Tetragonal Ca4ZnBi from first principles

This crystal was modelled from Ca4AlBi (P4mm; itself made from Mg2Si by substitution) by replacing Al by Zn.

Structure relaxed by r2SCAN in the program VASP. Also run on that structure: WC (GPAW). Relaxed separately: PBE (VASP) and the machine-learned potential PET-MAD-S 1.6.

Computing times, on virtual CPUs of a shared server
Method | k-points | One run
r2SCAN (VASP) | 7×7×4 | 4.1 min on 2 CPUs
PBE (VASP) | 7×7×4 | 93 s on 1 CPU
r2SCAN+rVV10 (VASP) | 7×7×4 | 17 min on 1 CPU
PET-MAD-S 1.6 | n/a | under 1 s on 1 CPU
One run is the wall time to compute the 6-atom cell from scratch, at fixed geometry with those k-points, plus any analysis of its bands, orbitals and charges, which differs between methods.

The density of states is a broadened average over interpolated bands, and can be 20% or more from the value at the Fermi level itself. The orbitals' densities at the program's own Fermi level add up to more than the r2SCAN density of states. Two such values in three are over 10% too low, and some by half.

The crystal is tetragonal (P4mm). Its primitive cell in POSCAR format:
Ca4ZnBi
1.0
4.7777 0 0
0 -4.7777 0
0 0 -8.5381
Zn Ca Bi
1 4 1
Direct
0.5 0.5 0.2526
0.5 0 0.0076
0.5 0.5 0.6337
0 0.5 0.0076
0 0 0.3615
0 0 0.7369

Property | Method and value
Formation energy (eV/atom) | r2SCAN gives −0.477, PBE gives −0.408, PET-MAD-S 1.6 gives −0.475
Volume per atom (Å³) | r2SCAN gives 32.48, PBE gives 32.84, PET-MAD-S 1.6 gives 32.10
Bulk modulus (GPa) | PET-MAD-S 1.6 gives 27
Density of states at E_F (states/eV per atom) | r2SCAN gives 0.46, PBE gives 0.55, WC gives 0.55
Highest phonon at Γ (cm⁻¹) | PET-MAD-S 1.6 gives 221

It has no band gap in r2SCAN, and the states at the Fermi level are mainly Ca d.

At 0 K, local-orbital PBE in the program CP2K finds it unstable, with imaginary vibration at the zone centre (down to 90i cm⁻¹).